GdSc3Cu16Ga4 (P-43m)

GdSc3Cu16Ga4 was modelled from GdCu4In (F-43m) by replacing In by Ga, then replacing 75% of the Gd by Sc in an ordered pattern.

How was it computed?
Structure relaxed by PBEsol in the program VASP. Relaxed separately: the machine-learned potential PET-OMat-S.

Computing times, on virtual CPUs of a shared Intel Xeon server
Method | k-points | One run
PBEsol (VASP) | 5×5×5 | 6.4 min on 16 CPUs
PET-OMat-S | n/a | under 1 s on 1 CPU
One run is the wall time to compute the 24-atom cell from scratch, at fixed geometry with those k-points, plus any analysis of its bands, orbitals and charges, which differs between methods.

PBEsol: Without U the 4f levels lie too near the Fermi level. The density of states is a broadened average over interpolated bands, and can be 20% or more from the value at the Fermi level itself. The spins were started parallel, and another order may lie lower.

Where are the atoms?
data_GdSc3Cu16Ga4
_symmetry_space_group_name_H-M 'P-43m'
_symmetry_Int_Tables_number 215
_cell_length_a 6.903
_cell_length_b 6.903
_cell_length_c 6.903
_cell_angle_alpha 90
_cell_angle_beta 90
_cell_angle_gamma 90
loop_
_atom_site_label
_atom_site_fract_x
_atom_site_fract_y
_atom_site_fract_z
Cu1 0.1197 0.3725 0.3725
Cu2 0.1241 0.1241 0.1241
Ga1 0.2431 0.2431 0.7569
Sc1 0 0 0.5
Gd1 0.5 0.5 0.5

What is known of its stability?
At 0 K, PET-OMat-S finds no imaginary vibration at the zone centre.

What does the calculation predict?
Property | PBEsol | PET-OMat-S
Formation energy (eV/atom) | n/a | −0.254
Spin moment per atom (μB) | 0.29 | n/a
Volume per atom (Å³) | 13.71 | 14.29
Bulk modulus (GPa) | n/a | 109
Density of states within 0.4 eV of E_F (states/eV per atom) | 0.24 | n/a

It has no band gap in PBEsol.